Relaxed structures: CdS

In CdS, one Cd atom in 27 was replaced by Ti or Fe. All runs used one cell of 54 atoms, in which the atoms and the lattice relaxed.

Ti substituting for Cd in CdS (Fm-3m), 1 in 27, spin-polarized, relaxed in r2SCAN:
{"group": "Fm-3m", "cell": {"a": 16.339}, "sites": [["Cd", "24e", 0, 0, 0.3339], ["Cd", "32f", 0.1669, 0.1669, 0.3331], ["Cd", "48h", 0, 0.167, 0.167], ["S", "4b", 0, 0, 0.5], ["S", "24e", 0, 0, 0.1579], ["S", "32f", 0.1664, 0.1664, 0.1664], ["S", "48i", 0, 0.1662, 0.3338], ["Ti", "4a", 0, 0, 0]]}

Ti substituting for Cd in CdS (Fm-3m), 1 in 27, spin-polarized, relaxed in PBEsol:
{"group": "Fm-3m", "cell": {"a": 16.187}, "sites": [["Cd", "24e", 0, 0, 0.3342], ["Cd", "32f", 0.1669, 0.1669, 0.3331], ["Cd", "48h", 0, 0.1672, 0.1672], ["S", "4b", 0, 0, 0.5], ["S", "24e", 0, 0, 0.1562], ["S", "32f", 0.1662, 0.1662, 0.1662], ["S", "48i", 0, 0.1661, 0.3339], ["Ti", "4a", 0, 0, 0]]}

Fe substituting for Cd in CdS (Fm-3m), 1 in 27, spin-polarized, relaxed in r2SCAN:
{"group": "Fm-3m", "cell": {"a": 16.327}, "sites": [["Cd", "24e", 0, 0, 0.3337], ["Cd", "32f", 0.1669, 0.1669, 0.3331], ["Cd", "48h", 0, 0.1666, 0.1666], ["Fe", "4a", 0, 0, 0], ["S", "4b", 0, 0, 0.5], ["S", "24e", 0, 0, 0.1567], ["S", "32f", 0.1664, 0.1664, 0.1664], ["S", "48i", 0, 0.1663, 0.3337]]}

Fe substituting for Cd in CdS (Fm-3m), 1 in 27, spin-polarized, relaxed in PBEsol:
{"group": "Fm-3m", "cell": {"a": 16.154}, "sites": [["Cd", "24e", 0, 0, 0.3331], ["Cd", "32f", 0.1667, 0.1667, 0.3333], ["Cd", "48h", 0, 0.1665, 0.1665], ["Fe", "4a", 0, 0, 0], ["S", "4b", 0, 0, 0.5], ["S", "24e", 0, 0, 0.1563], ["S", "32f", 0.1664, 0.1664, 0.1664], ["S", "48i", 0, 0.1664, 0.3336]]}
